Relaxed structures: Mg2Si

In Mg2Si, one Si atom in 8 was replaced by P, Ge or As. All runs used one cell of 24 atoms, in which the atoms and the lattice relaxed.

P substituting for Si in Mg2Si (Fm-3m), 1 in 8, relaxed in r2SCAN (VASP):
{"group": "Fm-3m", "cell": {"a": 12.614}, "sites": [["Mg", "32f", 0.1248, 0.1248, 0.3752], ["Mg", "32f", 0.1271, 0.1271, 0.1271], ["P", "4a", 0, 0, 0], ["Si", "4b", 0, 0, 0.5], ["Si", "24d", 0, 0.25, 0.25]]}

P substituting for Si in Mg2Si (Fm-3m), 1 in 8, relaxed in PBEsol (VASP):
{"group": "Fm-3m", "cell": {"a": 12.608}, "sites": [["Mg", "32f", 0.1248, 0.1248, 0.3752], ["Mg", "32f", 0.1269, 0.1269, 0.1269], ["P", "4a", 0, 0, 0], ["Si", "4b", 0, 0, 0.5], ["Si", "24d", 0, 0.25, 0.25]]}

Ge substituting for Si in Mg2Si (Fm-3m), 1 in 8, relaxed in r2SCAN (VASP):
{"group": "Fm-3m", "cell": {"a": 12.662}, "sites": [["Ge", "4a", 0, 0, 0], ["Mg", "32f", 0.125, 0.125, 0.375], ["Mg", "32f", 0.1252, 0.1252, 0.1252], ["Si", "4b", 0, 0, 0.5], ["Si", "24d", 0, 0.25, 0.25]]}

Ge substituting for Si in Mg2Si (Fm-3m), 1 in 8, relaxed in PBEsol (VASP):
{"group": "Fm-3m", "cell": {"a": 12.655}, "sites": [["Ge", "4a", 0, 0, 0], ["Mg", "32f", 0.125, 0.125, 0.375], ["Mg", "32f", 0.1253, 0.1253, 0.1253], ["Si", "4b", 0, 0, 0.5], ["Si", "24d", 0, 0.25, 0.25]]}

As substituting for Si in Mg2Si (Fm-3m), 1 in 8, relaxed in r2SCAN (VASP):
{"group": "Fm-3m", "cell": {"a": 12.654}, "sites": [["As", "4a", 0, 0, 0], ["Mg", "32f", 0.1245, 0.1245, 0.3755], ["Mg", "32f", 0.1285, 0.1285, 0.1285], ["Si", "4b", 0, 0, 0.5], ["Si", "24d", 0, 0.25, 0.25]]}

As substituting for Si in Mg2Si (Fm-3m), 1 in 8, relaxed in PBEsol (VASP):
{"group": "Fm-3m", "cell": {"a": 12.649}, "sites": [["As", "4a", 0, 0, 0], ["Mg", "32f", 0.1245, 0.1245, 0.3755], ["Mg", "32f", 0.1284, 0.1284, 0.1284], ["Si", "4b", 0, 0, 0.5], ["Si", "24d", 0, 0.25, 0.25]]}
